Relaxed structures: C8H6S2

Shear strain was applied to C8H6S2 between [001] and [010]. The strain is the decrease of the right angle between them, in hundredths of a radian. Only the atoms relaxed in the strained cells.

C8H6S2 (P21/c), +1.2% shear strain between [001] and [010], relaxed in r2SCAN+D3(BJ) (doubtful: two programs disagree under rVV10):
{"group": "P-1", "cell": {"a": 5.812, "b": 8.005, "c": 8.293, "alpha": 71.68, "beta": 89.79, "gamma": 89.31}, "sites": [["C", "2i", 0.0037, 0.2217, 0.371], ["C", "2i", 0.0245, 0.4322, 0.0787], ["C", "2i", 0.2037, 0.2047, 0.2897], ["C", "2i", 0.2164, 0.3248, 0.1235], ["C", "2i", 0.2853, 0.826, 0.1217], ["C", "2i", 0.2974, 0.7057, 0.2879], ["C", "2i", 0.4755, 0.9323, 0.0785], ["C", "2i", 0.4951, 0.7215, 0.3708], ["H", "2i", 0.0525, 0.8516, 0.5028], ["H", "2i", 0.1422, 0.8345, 0.0363], ["H", "2i", 0.1646, 0.6115, 0.3437], ["H", "2i", 0.3375, 0.1095, 0.3466], ["H", "2i", 0.3612, 0.3324, 0.0392], ["H", "2i", 0.4496, 0.3522, 0.5026], ["S", "2i", 0.1714, 0.6166, 0.7554], ["S", "2i", 0.331, 0.118, 0.7542]]}

C8H6S2 (P21/c), +1.2% shear strain between [001] and [010], relaxed in rVV10 (doubtful: two programs disagree under rVV10):
{"group": "P-1", "cell": {"a": 5.751, "b": 8.037, "c": 8.334, "alpha": 71.79, "beta": 89.79, "gamma": 89.31}, "sites": [["C", "2i", 0.0038, 0.2212, 0.3716], ["C", "2i", 0.0247, 0.4322, 0.0785], ["C", "2i", 0.2063, 0.2038, 0.2896], ["C", "2i", 0.2189, 0.3239, 0.1234], ["C", "2i", 0.2827, 0.8249, 0.121], ["C", "2i", 0.2944, 0.7044, 0.2872], ["C", "2i", 0.4751, 0.9321, 0.0782], ["C", "2i", 0.4944, 0.7204, 0.371], ["H", "2i", 0.0531, 0.8518, 0.502], ["H", "2i", 0.1375, 0.8327, 0.0353], ["H", "2i", 0.1593, 0.6097, 0.3422], ["H", "2i", 0.3424, 0.1083, 0.346], ["H", "2i", 0.3661, 0.3307, 0.039], ["H", "2i", 0.4499, 0.3531, 0.5021], ["S", "2i", 0.1749, 0.6158, 0.7545], ["S", "2i", 0.328, 0.1176, 0.7532]]}

C8H6S2 (P21/c), +1.2% shear strain between [001] and [010], relaxed in HSE06+D3(BJ):
{"group": "P-1", "cell": {"a": 5.791, "b": 8.028, "c": 8.359, "alpha": 71.36, "beta": 89.78, "gamma": 89.31}, "sites": [["C", "2i", 0.0043, 0.2234, 0.3692], ["C", "2i", 0.0244, 0.4321, 0.0787], ["C", "2i", 0.2035, 0.2052, 0.2886], ["C", "2i", 0.2157, 0.3247, 0.1229], ["C", "2i", 0.2861, 0.8258, 0.1209], ["C", "2i", 0.2977, 0.706, 0.2867], ["C", "2i", 0.4756, 0.9321, 0.0784], ["C", "2i", 0.4947, 0.7229, 0.3688], ["H", "2i", 0.0515, 0.8492, 0.505], ["H", "2i", 0.1432, 0.8332, 0.0359], ["H", "2i", 0.1651, 0.6113, 0.3421], ["H", "2i", 0.3373, 0.1096, 0.3451], ["H", "2i", 0.3602, 0.3312, 0.0389], ["H", "2i", 0.4505, 0.3503, 0.505], ["S", "2i", 0.1701, 0.615, 0.7566], ["S", "2i", 0.3322, 0.1166, 0.7555]]}

C8H6S2 (P21/c), +2.4% shear strain between [001] and [010], relaxed in r2SCAN+D3(BJ) (doubtful: two programs disagree under rVV10):
{"group": "P-1", "cell": {"a": 5.812, "b": 8.006, "c": 8.293, "alpha": 71.68, "beta": 89.57, "gamma": 88.62}, "sites": [["C", "2i", 0.0027, 0.2216, 0.371], ["C", "2i", 0.0244, 0.4322, 0.0788], ["C", "2i", 0.204, 0.2041, 0.2906], ["C", "2i", 0.2172, 0.3242, 0.1246], ["C", "2i", 0.2866, 0.8265, 0.1211], ["C", "2i", 0.2988, 0.7061, 0.2873], ["C", "2i", 0.4757, 0.9323, 0.0784], ["C", "2i", 0.4956, 0.7214, 0.3707], ["H", "2i", 0.054, 0.8514, 0.503], ["H", "2i", 0.144, 0.8354, 0.0353], ["H", "2i", 0.1668, 0.6121, 0.3427], ["H", "2i", 0.3384, 0.1086, 0.3482], ["H", "2i", 0.3631, 0.3315, 0.041], ["H", "2i", 0.4492, 0.3525, 0.5026], ["S", "2i", 0.1728, 0.616, 0.7561], ["S", "2i", 0.3316, 0.1186, 0.7539]]}

C8H6S2 (P21/c), +2.4% shear strain between [001] and [010], relaxed in rVV10 (doubtful: two programs disagree under rVV10):
{"group": "P-1", "cell": {"a": 5.751, "b": 8.037, "c": 8.334, "alpha": 71.79, "beta": 89.57, "gamma": 88.62}, "sites": [["C", "2i", 0.0026, 0.221, 0.3715], ["C", "2i", 0.0246, 0.4321, 0.0787], ["C", "2i", 0.2064, 0.2031, 0.2905], ["C", "2i", 0.2196, 0.3232, 0.1244], ["C", "2i", 0.2841, 0.8253, 0.1205], ["C", "2i", 0.2961, 0.7047, 0.2867], ["C", "2i", 0.4754, 0.9322, 0.0781], ["C", "2i", 0.4951, 0.7204, 0.371], ["H", "2i", 0.0549, 0.8517, 0.5023], ["H", "2i", 0.1395, 0.8334, 0.0345], ["H", "2i", 0.1619, 0.6103, 0.3414], ["H", "2i", 0.3431, 0.1071, 0.3474], ["H", "2i", 0.3678, 0.3296, 0.0407], ["H", "2i", 0.4491, 0.3532, 0.5021], ["S", "2i", 0.1765, 0.6152, 0.7553], ["S", "2i", 0.3284, 0.118, 0.7529]]}

C8H6S2 (P21/c), +2.4% shear strain between [001] and [010], relaxed in HSE06+D3(BJ):
{"group": "P-1", "cell": {"a": 5.791, "b": 8.028, "c": 8.359, "alpha": 71.36, "beta": 89.57, "gamma": 88.62}, "sites": [["C", "2i", 0.0034, 0.2235, 0.3693], ["C", "2i", 0.0243, 0.4321, 0.0788], ["C", "2i", 0.2039, 0.2048, 0.2897], ["C", "2i", 0.2166, 0.3242, 0.1239], ["C", "2i", 0.2872, 0.8263, 0.1202], ["C", "2i", 0.2988, 0.7063, 0.2859], ["C", "2i", 0.4757, 0.9321, 0.0783], ["C", "2i", 0.4947, 0.7227, 0.3686], ["H", "2i", 0.0529, 0.8489, 0.5051], ["H", "2i", 0.145, 0.8342, 0.0348], ["H", "2i", 0.1668, 0.612, 0.3409], ["H", "2i", 0.3383, 0.1088, 0.3468], ["H", "2i", 0.3621, 0.3303, 0.0406], ["H", "2i", 0.4507, 0.3507, 0.505], ["S", "2i", 0.1716, 0.6144, 0.7573], ["S", "2i", 0.3331, 0.1172, 0.755]]}

C8H6S2 (P21/c), +3.6% shear strain between [001] and [010], relaxed in r2SCAN+D3(BJ) (doubtful: two programs disagree under rVV10):
{"group": "P-1", "cell": {"a": 5.813, "b": 8.007, "c": 8.293, "alpha": 71.68, "beta": 89.36, "gamma": 87.94}, "sites": [["C", "2i", 0.0015, 0.2218, 0.3712], ["C", "2i", 0.0242, 0.4321, 0.079], ["C", "2i", 0.2041, 0.2037, 0.2918], ["C", "2i", 0.2179, 0.3236, 0.1258], ["C", "2i", 0.2878, 0.8268, 0.1204], ["C", "2i", 0.3001, 0.7065, 0.2866], ["C", "2i", 0.4759, 0.9323, 0.0783], ["C", "2i", 0.4958, 0.7214, 0.3707], ["H", "2i", 0.0559, 0.851, 0.5031], ["H", "2i", 0.1461, 0.8359, 0.0342], ["H", "2i", 0.1688, 0.6128, 0.3416], ["H", "2i", 0.339, 0.1077, 0.35], ["H", "2i", 0.3647, 0.3304, 0.0429], ["H", "2i", 0.4491, 0.3527, 0.5025], ["S", "2i", 0.1745, 0.6152, 0.7569], ["S", "2i", 0.3323, 0.119, 0.7534]]}

C8H6S2 (P21/c), +3.6% shear strain between [001] and [010], relaxed in rVV10 (doubtful: two programs disagree under rVV10):
{"group": "P-1", "cell": {"a": 5.752, "b": 8.038, "c": 8.334, "alpha": 71.79, "beta": 89.36, "gamma": 87.94}, "sites": [["C", "2i", 0.0014, 0.2208, 0.3714], ["C", "2i", 0.0245, 0.432, 0.0788], ["C", "2i", 0.2068, 0.2025, 0.2914], ["C", "2i", 0.2206, 0.3228, 0.1255], ["C", "2i", 0.2854, 0.8259, 0.12], ["C", "2i", 0.2975, 0.7052, 0.2862], ["C", "2i", 0.4756, 0.9322, 0.078], ["C", "2i", 0.4957, 0.7203, 0.3709], ["H", "2i", 0.0567, 0.8519, 0.5027], ["H", "2i", 0.1413, 0.8343, 0.0338], ["H", "2i", 0.164, 0.6112, 0.3406], ["H", "2i", 0.3441, 0.1063, 0.3491], ["H", "2i", 0.3699, 0.329, 0.0426], ["H", "2i", 0.4485, 0.3535, 0.5021], ["S", "2i", 0.1783, 0.6148, 0.7562], ["S", "2i", 0.3287, 0.1187, 0.7527]]}

C8H6S2 (P21/c), +3.6% shear strain between [001] and [010], relaxed in HSE06+D3(BJ):
{"group": "P-1", "cell": {"a": 5.792, "b": 8.029, "c": 8.359, "alpha": 71.36, "beta": 89.35, "gamma": 87.94}, "sites": [["C", "2i", 0.0023, 0.224, 0.3695], ["C", "2i", 0.0242, 0.4321, 0.079], ["C", "2i", 0.2041, 0.2044, 0.2909], ["C", "2i", 0.2173, 0.3236, 0.1251], ["C", "2i", 0.2883, 0.8267, 0.1193], ["C", "2i", 0.2997, 0.7067, 0.285], ["C", "2i", 0.4758, 0.9321, 0.0781], ["C", "2i", 0.4945, 0.7225, 0.3684], ["H", "2i", 0.0546, 0.8481, 0.505], ["H", "2i", 0.1469, 0.835, 0.0334], ["H", "2i", 0.1684, 0.6126, 0.3394], ["H", "2i", 0.3389, 0.1081, 0.3487], ["H", "2i", 0.3638, 0.3291, 0.0425], ["H", "2i", 0.4512, 0.3511, 0.505], ["S", "2i", 0.1731, 0.6134, 0.7579], ["S", "2i", 0.3341, 0.1179, 0.7546]]}
